Computed properties of Mn2Co4SiGe (P4/nmm)

Mn2Co4SiGe was built from MnCo2Si (Fm-3m) by making a 2 + 2 superlattice of Si and Ge (001) planes.

Structure relaxed by PBEsol in the program VASP. Relaxed separately: r2SCAN (our DFT code).

Computing times, on virtual CPUs of a shared AMD EPYC server
Method | k-points | One run
PBEsol (VASP) | 9×9×3 | not given
r2SCAN (our DFT code) | 9×9×3 | 84 s on 2 CPUs
PBEsol+DMFT (w2dynamics) | 10×10×4 | not given
One run is the wall time to compute the 16-atom cell from scratch, at fixed geometry with those k-points, plus any analysis of its bands, orbitals and charges, which differs between methods. DMFT's k-points and times are for primitive cells, which can have fewer atoms, and one run covers its bands and all the iterations of its loop.

The formation energy's elemental references include antiferromagnetic fcc Mn. The anisotropy is the energy with the spins across an axis, as a mean over such directions, less that with them along it. Here that axis is the crystal's main axis of symmetry. It is the spin-orbit part alone, with no dipolar or shape energy, for a perfectly ordered crystal at 0 K, from the magnetic force theorem on a finer k-mesh than the one listed (in the first method, 16×16×6). In tests on 17 metals, PBEsol gave the measured sign for 16, but came within a factor of two for only 10. The spins were started parallel, and another order may lie lower.

The crystal is tetragonal (P4/nmm). Its primitive cell in extended XYZ format, in Å:
16
Lattice="3.962 0 0 0 3.962 0 0 0 11.2278" pbc="T T T"
Ge 1.981 1.981 11.209
Ge 0 0 2.826
Si 1.981 1.981 5.632
Si 0 0 8.402
Mn 0 0 11.197
Mn 0 0 5.644
Mn 1.981 1.981 2.837
Mn 1.981 1.981 8.391
Co 1.981 0 1.403
Co 1.981 0 7.017
Co 0 1.981 4.275
Co 0 1.981 9.76
Co 0 1.981 1.403
Co 0 1.981 7.017
Co 1.981 0 4.275
Co 1.981 0 9.76

Formation energy (eV/atom): PBEsol gives −0.382, r2SCAN gives −0.402
Spin moment per atom (μB): PBEsol gives 1.25, r2SCAN gives 1.25
Volume per atom (Å³): PBEsol gives 11.02, r2SCAN gives 11.18
Magnetocrystalline anisotropy (positive for an easy axis), in meV/atom: PBEsol gives 0.001, r2SCAN gives 0.001

It has no band gap in PBEsol, and the states at the Fermi level are mainly Co d and Mn d. Dynamical mean-field theory (PBEsol+DMFT in w2dynamics; U = 7.3 eV and J = 0.88 eV on Co d; U = 6 eV and J = 0.76 eV on Mn d) describes the paramagnet at 600 K. Such results depend on U and J. The paramagnet is a bad metal, in which d electrons of Mn scatter too strongly to form quasiparticles, so it has no mass enhancement. It has unscreened d moments of up to 3.4 μB.

At 0 K, PBEsol in our DFT code finds no imaginary vibration at the zone centre.